Relaxed structures: LaPd6Si4

In LaPd6Si4, one Si atom in 12 (9-fold site) was replaced by Ga or Ge. All runs used one cell of 33 atoms, in which the atoms and the lattice relaxed.

LaPd6Si4 (P-6m2), relaxed in r2SCAN:
{"group": "P-6m2", "cell": {"a": 7.076, "c": 3.998}, "sites": [["La", "1a", 0, 0, 0], ["Pd", "3j", 0.0669, 0.5334, 0], ["Pd", "3k", 0.4002, 0.2001, 0.5], ["Si", "1e", "2/3", "1/3", 0], ["Si", "3k", 0.2006, 0.4013, 0.5]]}

LaPd6Si4 (P-6m2), relaxed in PBEsol:
{"group": "P-6m2", "cell": {"a": 7.055, "c": 3.944}, "sites": [["La", "1a", 0, 0, 0], ["Pd", "3j", 0.5338, 0.0676, 0], ["Pd", "3k", 0.2003, 0.4005, 0.5], ["Si", "1c", "1/3", "2/3", 0], ["Si", "3k", 0.3966, 0.1983, 0.5]]}

LaPd6Si4 (P-6m2), relaxed in r2SCAN+rVV10:
{"group": "P-6m2", "cell": {"a": 7.055, "c": 3.983}, "sites": [["La", "1a", 0, 0, 0], ["Pd", "3j", 0.0669, 0.5334, 0], ["Pd", "3k", 0.4003, 0.2002, 0.5], ["Si", "1e", "2/3", "1/3", 0], ["Si", "3k", 0.2005, 0.4009, 0.5]]}

LaPd6Si4 (P-6m2), relaxed in HSE06:
{"group": "P-6m2", "cell": {"a": 7.083, "c": 3.964}, "sites": [["La", "1a", 0, 0, 0], ["Pd", "3j", 0.0672, 0.5336, 0], ["Pd", "3k", 0.4002, 0.2001, 0.5], ["Si", "1e", "2/3", "1/3", 0], ["Si", "3k", 0.1982, 0.3964, 0.5]]}

LaPd6Si4 (P-6m2), relaxed in HSE12s:
{"group": "P-6m2", "cell": {"a": 7.056, "c": 3.983}, "sites": [["La", "1a", 0, 0, 0], ["Pd", "3j", 0.0668, 0.5334, 0], ["Pd", "3k", 0.4001, 0.2001, 0.5], ["Si", "1e", "2/3", "1/3", 0], ["Si", "3k", 0.2001, 0.4001, 0.5]]}

Ga substituting for Si (9-fold site) in LaPd6Si4 (P-6m2), 1 in 12, relaxed in r2SCAN:
{"group": "R32", "cell": {"a": 12.292, "c": 11.983}, "sites": [["Ga", "3b", 0, 0, 0.5], ["La", "9e", 0, 0.6681, 0.5], ["Pd", "9d", 0, 0.8667, 0], ["Pd", "9e", 0, 0.2053, 0.5], ["Pd", "18f", 0.0007, 0.8657, 0.3297], ["Pd", "18f", 0.0019, 0.2001, 0.8338], ["Si", "6c", 0, 0, 0.1656], ["Si", "9d", 0, 0.465, 0], ["Si", "18f", 0.0002, 0.4667, 0.3335]]}

Ga substituting for Si (9-fold site) in LaPd6Si4 (P-6m2), 1 in 12, relaxed in PBEsol:
{"group": "R32", "cell": {"a": 12.252, "c": 11.824}, "sites": [["Ga", "3b", 0, 0, 0.5], ["La", "9e", 0, 0.668, 0.5], ["Pd", "9d", 0, 0.8669, 0], ["Pd", "9e", 0, 0.2053, 0.5], ["Pd", "18f", 0.0006, 0.8658, 0.3298], ["Pd", "18f", 0.0018, 0.2005, 0.8338], ["Si", "6c", 0, 0, 0.1658], ["Si", "9d", 0, 0.4672, 0], ["Si", "18f", 0.0001, 0.4688, 0.3334]]}

Ga substituting for Si (9-fold site) in LaPd6Si4 (P-6m2), 1 in 12, relaxed in r2SCAN+rVV10:
{"group": "R32", "cell": {"a": 12.254, "c": 11.937}, "sites": [["Ga", "3b", 0, 0, 0.5], ["La", "9e", 0, 0.668, 0.5], ["Pd", "9d", 0, 0.8668, 0], ["Pd", "9e", 0, 0.2051, 0.5], ["Pd", "18f", 0.0007, 0.8658, 0.3298], ["Pd", "18f", 0.0019, 0.2001, 0.8337], ["Si", "6c", 0, 0, 0.1657], ["Si", "9d", 0, 0.4652, 0], ["Si", "18f", 0.0001, 0.4668, 0.3334]]}

Ga substituting for Si (9-fold site) in LaPd6Si4 (P-6m2), 1 in 12, relaxed in HSE06:
{"group": "R32", "cell": {"a": 12.3, "c": 11.902}, "sites": [["Ga", "3a", 0, 0, 0], ["La", "9d", 0, 0.6682, 0], ["Pd", "9d", 0, 0.2059, 0], ["Pd", "9e", 0, 0.8668, 0.5], ["Pd", "18f", 0.0008, 0.8657, 0.8294], ["Pd", "18f", 0.0021, 0.2003, 0.3339], ["Si", "6c", 0, 0, 0.3345], ["Si", "9e", 0, 0.4666, 0.5], ["Si", "18f", 0, 0.4685, 0.8336]]}

Ga substituting for Si (9-fold site) in LaPd6Si4 (P-6m2), 1 in 12, relaxed in HSE12s:
{"group": "R32", "cell": {"a": 12.261, "c": 11.944}, "sites": [["Ga", "3a", 0, 0, 0], ["La", "9d", 0, 0.6682, 0], ["Pd", "9d", 0, 0.2059, 0], ["Pd", "9e", 0, 0.8668, 0.5], ["Pd", "18f", 0.0008, 0.8656, 0.8294], ["Pd", "18f", 0.0022, 0.2, 0.3339], ["Si", "6c", 0, 0, 0.3346], ["Si", "9e", 0, 0.4652, 0.5], ["Si", "18f", 0, 0.4671, 0.1664]]}

Ge substituting for Si (9-fold site) in LaPd6Si4 (P-6m2), 1 in 12, relaxed in r2SCAN:
{"group": "R32", "cell": {"a": 12.283, "c": 12.019}, "sites": [["Ge", "3a", 0, 0, 0], ["La", "9d", 0, 0.6676, 0], ["Pd", "9d", 0, 0.204, 0], ["Pd", "9e", 0, 0.8666, 0.5], ["Pd", "18f", 0.0003, 0.8656, 0.8301], ["Pd", "18f", 0.0012, 0.2003, 0.3342], ["Si", "6c", 0, 0, 0.3342], ["Si", "9e", 0, 0.4654, 0.5], ["Si", "18f", 0.0001, 0.4663, 0.1662]]}

Ge substituting for Si (9-fold site) in LaPd6Si4 (P-6m2), 1 in 12, relaxed in PBEsol:
{"group": "R32", "cell": {"a": 12.244, "c": 11.856}, "sites": [["Ge", "3b", 0, 0, 0.5], ["La", "9e", 0, 0.6675, 0.5], ["Pd", "9d", 0, 0.8668, 0], ["Pd", "9e", 0, 0.2039, 0.5], ["Pd", "18f", 0.0003, 0.8658, 0.3303], ["Pd", "18f", 0.001, 0.2006, 0.8341], ["Si", "6c", 0, 0, 0.1658], ["Si", "9d", 0, 0.4678, 0], ["Si", "18f", 0.0001, 0.4686, 0.6663]]}

Ge substituting for Si (9-fold site) in LaPd6Si4 (P-6m2), 1 in 12, relaxed in r2SCAN+rVV10:
{"group": "R32", "cell": {"a": 12.245, "c": 11.973}, "sites": [["Ge", "3a", 0, 0, 0], ["La", "9d", 0, 0.6675, 0], ["Pd", "9d", 0, 0.2038, 0], ["Pd", "9e", 0, 0.8667, 0.5], ["Pd", "18f", 0.0003, 0.8657, 0.8302], ["Pd", "18f", 0.0011, 0.2002, 0.3341], ["Si", "6c", 0, 0, 0.3342], ["Si", "9e", 0, 0.4656, 0.5], ["Si", "18f", 0.0001, 0.4665, 0.1663]]}

Ge substituting for Si (9-fold site) in LaPd6Si4 (P-6m2), 1 in 12, relaxed in HSE06:
{"group": "R32", "cell": {"a": 12.294, "c": 11.917}, "sites": [["Ge", "3b", 0, 0, 0.5], ["La", "9e", 0, 0.6676, 0.5], ["Pd", "9d", 0, 0.8666, 0], ["Pd", "9e", 0, 0.2041, 0.5], ["Pd", "18f", 0.0003, 0.8657, 0.3303], ["Pd", "18f", 0.0011, 0.2004, 0.8342], ["Si", "6c", 0, 0, 0.1658], ["Si", "9d", 0, 0.4678, 0], ["Si", "18f", 0.0002, 0.4687, 0.6662]]}

Ge substituting for Si (9-fold site) in LaPd6Si4 (P-6m2), 1 in 12, relaxed in HSE12s:
{"group": "R32", "cell": {"a": 12.245, "c": 11.98}, "sites": [["Ge", "3b", 0, 0, 0.5], ["La", "9e", 0, 0.6677, 0.5], ["Pd", "9d", 0, 0.8666, 0], ["Pd", "9e", 0, 0.2041, 0.5], ["Pd", "18f", 0.0004, 0.8658, 0.3303], ["Pd", "18f", 0.0012, 0.2001, 0.8343], ["Si", "6c", 0, 0, 0.1659], ["Si", "9d", 0, 0.4657, 0], ["Si", "18f", 0.0001, 0.4667, 0.6661]]}
